Relaxed structures: Ga4Al4As7Sb

One point defect at a time was put into Ga4Al4As7Sb: Ga vacancy (site 2 of 4); As vacancy (site 3 of 7); As vacancy (site 7 of 7). The perfect cell has 32 atoms. Its lattice was held, and the atoms relaxed.

Ga4Al4As7Sb (Cm), relaxed in r2SCAN:
{"group": "Cm", "cell": {"a": 26.557, "b": 4.057, "c": 7.017, "beta": 94.98}, "sites": [["Al", "2a", 0.1241, 0, 0.3757], ["Al", "2a", 0.1272, 0.5, 0.8748], ["Al", "2a", 0.2485, 0.5, 0.2518], ["Al", "2a", 0.375, 0.5, 0.6266], ["As", "2a", 0.0948, 0.5, 0.5348], ["As", "2a", 0.0967, 0, 0.0293], ["As", "2a", 0.2173, 0, 0.4052], ["As", "2a", 0.2201, 0.5, 0.9062], ["As", "2a", 0.3412, 0.5, 0.2851], ["As", "2a", 0.3429, 0, 0.7778], ["As", "2a", 0.4689, 0.5, 0.6563], ["Ga", "2a", 0.0019, 0.5, 0.5136], ["Ga", "2a", 0.004, 0, 0.9872], ["Ga", "2a", 0.2497, 0, 0.7467], ["Ga", "2a", 0.3696, 0, 0.1231], ["Sb", "2a", 0.4684, 0, 0.1558]]}

Ga4Al4As7Sb (Cm), relaxed in PBEsol:
{"group": "Cm", "cell": {"a": 26.516, "b": 4.053, "c": 7.007, "beta": 94.97}, "sites": [["Al", "2a", 0.124, 0, 0.3758], ["Al", "2a", 0.1273, 0.5, 0.8749], ["Al", "2a", 0.2484, 0.5, 0.2518], ["Al", "2a", 0.3751, 0.5, 0.6268], ["As", "2a", 0.0947, 0.5, 0.5348], ["As", "2a", 0.0967, 0, 0.0293], ["As", "2a", 0.2173, 0, 0.4055], ["As", "2a", 0.2203, 0.5, 0.9058], ["As", "2a", 0.3413, 0.5, 0.2851], ["As", "2a", 0.3429, 0, 0.7779], ["As", "2a", 0.469, 0.5, 0.6562], ["Ga", "2a", 0.0018, 0.5, 0.5135], ["Ga", "2a", 0.004, 0, 0.9873], ["Ga", "2a", 0.2498, 0, 0.7465], ["Ga", "2a", 0.3696, 0, 0.1231], ["Sb", "2a", 0.4684, 0, 0.1557]]}

A neutral Ga vacancy (site 2 of 4) in Ga4Al4As7Sb (Cm), 32-atom cell, relaxed in r2SCAN:
31
Lattice="-0.6135 4.0566 6.9906 0.6135 4.0566 -6.9906 -13.2787 -2.0283 -0.0078" pbc="T T T"
Al -6.174 4.046 -5.243
As -3.716 4.107 -4.988
Al -9.545 2.046 -4.405
As -7.078 2.021 -4.158
As -10.406 4.056 -3.262
Ga -12.836 -0.001 -3.077
Al -2.997 4.036 -2.613
As -0.543 4.135 -2.421
Ga -6.411 2.016 -1.773
Ga -6.433 6.096 -1.726
As -3.935 6.089 -1.555
As -3.956 2.021 -1.54
Al -9.847 0.001 -0.853
Al -9.749 4.057 -0.869
As -7.358 0.011 -0.656
As -7.295 4.046 -0.668
Ga -13.231 2.579 0.024
Ga -13.235 5.535 0.023
As -10.716 2.064 0.199
As -10.726 6.05 0.189
Ga -3.32 2.027 0.863
Sb -0.715 2.027 0.853
Sb -2.917 6.096 0.952
Al -6.773 4.064 1.743
As -4.32 4.007 2.003
Al -10.14 2.011 2.597
As -7.656 2.034 2.852
Ga -13.472 0.001 3.378
As -11.026 4.057 3.709
Al -3.6 4.075 4.375
As -1.151 3.977 4.57

A neutral Ga vacancy (site 2 of 4) in Ga4Al4As7Sb (Cm), 32-atom cell, relaxed in PBEsol:
31
Lattice="-0.6117 4.0528 6.9804 0.6117 4.0528 -6.9804 -13.2581 -2.0264 -0.0094" pbc="T T T"
Al -6.155 4.041 -5.235
As -3.693 4.097 -4.986
Al -9.534 2.047 -4.401
As -7.068 2.019 -4.152
As -10.395 4.053 -3.254
Ga -12.831 -0.001 -3.104
Al -2.998 4.034 -2.607
As -0.541 4.138 -2.418
Ga -6.405 2.012 -1.77
Ga -6.413 6.093 -1.707
As -3.953 2.019 -1.531
As -3.914 6.085 -1.531
Al -9.853 0 -0.854
Al -9.739 4.053 -0.862
As -7.361 0.013 -0.654
As -7.284 4.04 -0.667
Ga -13.231 2.58 0.021
Ga -13.242 5.521 0.018
As -10.724 2.064 0.203
As -10.741 6.041 0.189
Sb -0.708 2.023 0.822
Ga -3.312 2.027 0.868
Sb -2.846 6.089 0.968
Al -6.75 4.064 1.74
As -4.292 4.014 1.993
Al -10.114 2.006 2.596
As -7.625 2.033 2.858
Ga -13.454 0 3.349
As -11.012 4.052 3.694
Al -3.597 4.07 4.369
As -1.148 3.964 4.56

A neutral As vacancy (site 3 of 7) in Ga4Al4As7Sb (Cm), 32-atom cell, spin-polarized, relaxed in r2SCAN:
31
Lattice="-0.6135 4.0566 6.9906 0.6135 4.0566 -6.9906 -13.2787 -2.0283 -0.0078" pbc="T T T"
As -3.771 4.051 -4.974
Al -9.554 1.881 -4.486
As -7.122 2.022 -4.19
Ga 0.256 2.027 -3.363
Ga -12.399 4.067 -3.031
Al -3.052 4.064 -2.589
As -0.566 4.089 -2.349
Ga -6.461 2.047 -1.777
As -4.06 6.077 -1.556
As -3.973 2.035 -1.49
Al -10.153 4.057 -1.204
Al -9.816 -0.002 -0.891
As -7.584 4.053 -0.816
As -7.368 0 -0.699
Ga -13.241 -1.941 -0.023
Ga -13.239 1.939 -0.022
As -10.783 2.033 0.114
As -10.777 6.078 0.127
Ga -3.538 6.083 0.862
Ga -3.438 2.029 0.961
Sb -0.936 6.083 1.098
Sb -0.798 2.029 1.438
Al -6.899 4.053 1.623
Al -6.824 -0.003 1.712
As -4.435 4.059 1.974
Al -10.18 2.194 2.479
As -7.764 2.027 2.777
As -11.151 4.055 3.733
Al -3.709 4.05 4.378
As -1.207 4.029 4.639
Ga -7.131 2.008 5.182

A neutral As vacancy (site 3 of 7) in Ga4Al4As7Sb (Cm), 32-atom cell, spin-polarized, relaxed in PBEsol:
31
Lattice="-0.6117 4.0528 6.9804 0.6117 4.0528 -6.9804 -13.2581 -2.0264 -0.0094" pbc="T T T"
As -3.765 4.054 -4.97
Al -9.488 1.78 -4.533
As -7.089 2.021 -4.165
Ga 0.26 2.067 -3.378
Ga -12.293 4.153 -3.044
Al -3.021 4.081 -2.595
As -0.525 4.152 -2.397
Ga -6.436 2.044 -1.75
As -4.054 6.079 -1.557
As -3.941 2.046 -1.489
Al -10.127 4.048 -1.171
Al -9.802 0.027 -0.891
As -7.573 4.049 -0.809
As -7.349 -0.005 -0.697
Ga -13.217 1.93 -0.066
Ga -13.246 -1.926 -0.019
As -10.773 2.036 0.146
As -10.776 6.09 0.114
Ga -3.542 6.081 0.86
Ga -3.433 2.036 0.962
Sb -0.937 6.066 1.075
Sb -0.797 2.051 1.451
Al -6.922 4.022 1.632
Al -6.821 0.013 1.717
As -4.447 4.058 1.969
Al -10.295 1.985 2.57
As -7.821 2.008 2.786
As -11.136 4.026 3.722
Al -3.693 4.05 4.362
As -1.183 4.061 4.618
Ga -7.12 2.002 5.163

A neutral As vacancy (site 7 of 7) in Ga4Al4As7Sb (Cm), 32-atom cell, relaxed in r2SCAN:
31
Lattice="-0.6135 4.0566 6.9906 0.6135 4.0566 -6.9906 -13.2787 -2.0283 -0.0078" pbc="T T T"
As -3.796 4.051 -5.022
As -7.108 2.012 -4.13
Al -9.523 2.016 -3.97
Ga 0.252 2.04 -3.52
Ga 0.263 6.075 -3.496
As -10.538 4.094 -3.247
Al -3.136 4.049 -2.621
As -0.654 4.052 -2.415
Ga -6.599 2.011 -1.677
As -4.071 6.094 -1.565
As -4.09 2.013 -1.545
Al -10.116 -0.097 -0.82
Al -10.062 4.132 -0.807
As -7.585 -0.058 -0.622
As -7.532 4.095 -0.613
Ga -0.001 4.071 -0.054
As -10.833 2.025 0.212
Ga -3.438 1.975 0.835
Ga -3.438 6.139 0.818
Sb -0.775 1.836 0.947
Sb -0.772 6.317 0.923
Al -6.864 0.008 1.752
Al -6.77 4.041 1.757
As -4.267 4.061 1.96
Al -10.206 2.033 2.596
As -7.75 2.039 2.845
As -11.175 4.013 3.732
Al -3.666 4.061 4.394
As -1.146 4.062 4.594
Ga -7.157 2.031 5.258
Ga -12.926 2.068 6.689

A neutral As vacancy (site 7 of 7) in Ga4Al4As7Sb (Cm), 32-atom cell, relaxed in PBEsol:
31
Lattice="-0.6117 4.0528 6.9804 0.6117 4.0528 -6.9804 -13.2581 -2.0264 -0.0094" pbc="T T T"
As -3.79 4.044 -5.011
Al -9.54 2.016 -4.071
As -7.105 2.008 -4.135
Ga 0.246 2.035 -3.508
Ga 0.259 6.069 -3.491
As -10.526 4.087 -3.248
Al -3.133 4.042 -2.609
As -0.654 4.048 -2.39
Ga -6.609 2.015 -1.686
As -4.069 6.087 -1.557
As -4.098 2.011 -1.542
Al -10.088 -0.096 -0.81
Al -10.052 4.148 -0.802
As -7.572 -0.052 -0.63
As -7.525 4.096 -0.616
Ga -0.007 4.065 -0.033
As -10.818 2.03 0.206
Ga -3.439 1.967 0.833
Ga -3.441 6.127 0.824
Sb -0.773 1.783 0.942
Sb -0.78 6.352 0.928
Al -6.859 0.008 1.746
Al -6.751 4.037 1.751
As -4.244 4.049 1.968
Al -10.201 2.034 2.592
As -7.74 2.04 2.841
As -11.164 4.015 3.728
Al -3.653 4.058 4.407
As -1.129 4.056 4.624
Ga -7.15 2.031 5.247
Ga -12.802 2.057 6.664
